Relaxed structures from a DFT study of Mg on Ti's site in SrTiO3 (Pm-3m)

They can include metastable forms and reference structures, such as a clean host or a free molecule. Learned potentials proposed many of the starting structures, and made any amorphous part.

A periodic cell (MgO36Sr12Ti11), relaxed in r2SCAN:
60
Lattice="3.9067 7.8133 3.9067 3.9067 3.9067 -7.8133 -3.9067 7.8133 -3.9067" pbc="T T T"
Ti 1.889 9.682 -9.791
O 0.001 9.826 -9.785
O 1.864 11.796 -9.778
O 0.58 12.586 -9.759
O 2.13 5.856 -7.752
O -1.912 9.793 -7.823
O 1.979 9.778 -7.827
Sr 3.876 11.754 -7.817
Sr 3.873 15.616 -7.784
Sr -0.053 11.634 -7.677
O 2.044 13.735 -7.729
Ti 1.788 5.882 -5.858
O 2.275 7.787 -5.872
O 5.541 7.893 -5.858
O 0.039 9.608 -5.879
Ti 1.956 9.747 -5.874
Ti 5.768 9.713 -5.867
O 3.898 10.026 -5.887
Ti 5.848 13.614 -5.862
Ti 1.929 13.681 -5.909
O 0.016 6.103 -5.843
Ti -2.008 9.748 -5.802
O 1.824 11.723 -5.838
O 2.049 15.646 -5.821
O 5.798 15.634 -5.837
O 3.943 13.584 -5.743
O 2.11 5.894 -3.959
O -1.896 9.86 -3.982
Sr -0.013 11.736 -3.953
Sr -0.073 7.89 -3.877
O 2.007 9.76 -3.918
O 5.84 9.801 -3.913
Sr 3.864 11.704 -3.927
O 1.964 13.684 -3.867
Sr 3.832 15.645 -3.939
Sr 3.904 7.854 -3.83
O 0.005 2.076 -1.997
O 1.993 3.963 -1.993
O -0.032 5.948 -2.021
Ti 1.942 5.897 -1.959
O 1.892 7.851 -1.955
Ti 1.924 9.796 -1.962
Mg -1.833 9.922 -1.952
O 0.097 9.96 -1.979
O 2.177 11.753 -1.952
O -0.022 13.492 -1.961
Ti 1.86 13.651 -1.987
O 1.805 15.627 -1.952
O 3.904 5.969 -1.905
O 3.932 9.67 -1.916
Ti 5.823 9.792 -1.921
O 5.711 11.768 -1.941
Sr -0.003 3.937 -0.071
O 1.925 5.886 -0.026
Sr 3.889 7.824 -0.019
O 1.937 9.804 0.024
Sr 3.89 11.696 0.016
O 1.941 13.664 -0.006
O 2.093 7.839 1.927
Sr 3.839 7.705 3.796

A periodic cell (MgO36Sr12Ti11, charge -1, net moment 1 μB), relaxed in DD-RSH-CAM:
60
Lattice="3.9067 7.8133 3.9067 3.9067 3.9067 -7.8133 -3.9067 7.8133 -3.9067" pbc="T T T"
O 0.007 9.862 -9.77
O 2.05 5.797 -7.76
Sr 3.87 7.838 -7.843
O 1.968 9.814 -7.799
Sr -0.011 11.658 -7.788
Sr 3.885 11.722 -7.83
Sr 3.877 15.624 -7.812
O 1.916 13.596 -7.731
Ti 1.828 5.859 -5.86
O 2.06 7.825 -5.908
O 0.012 9.667 -5.853
Ti 1.928 9.749 -5.874
O 3.902 9.909 -5.867
Ti 1.925 13.659 -5.913
O 2.067 15.628 -5.914
O 3.872 5.754 -5.845
O 0.005 6 -5.827
O 5.756 7.912 -5.789
Ti 5.81 9.719 -5.841
Ti -1.993 9.764 -5.8
O 1.838 11.714 -5.764
O 3.921 13.562 -5.818
O 5.768 15.593 -5.779
O -2.01 9.836 -3.975
O 2.078 5.922 -3.944
Sr -0.042 7.841 -3.886
Sr 3.905 7.84 -3.878
O 1.995 9.702 -3.907
O 5.86 9.86 -3.906
Sr -0.04 11.712 -3.913
Sr 3.879 11.699 -3.938
O 1.976 13.736 -3.864
Sr 3.871 15.646 -3.947
O 1.984 17.518 -3.93
O 0.01 2.069 -2.004
O 2.084 3.916 -2.033
O 0.041 5.722 -2.006
Ti -1.971 5.906 -1.991
O -1.813 7.717 -2.019
Ti 1.908 9.774 -1.977
O 0.097 9.892 -1.967
O 2.106 11.728 -2.018
O 0.014 13.583 -1.959
Ti 1.896 13.665 -1.991
Ti 1.953 5.855 -1.933
O 3.913 5.968 -1.884
O 1.862 7.804 -1.916
O 3.936 9.644 -1.939
Mg -1.889 9.772 -1.948
Ti 5.822 9.766 -1.923
O 5.726 11.728 -1.879
O 1.85 15.624 -1.891
O 1.93 5.822 -0.02
Sr 3.889 7.819 0.002
O 1.954 9.827 0.009
Sr 3.868 11.698 0.009
O 1.938 13.573 -0.003
O 2.076 7.846 1.904
Ti 1.939 9.762 1.923
Sr 3.879 7.757 3.871
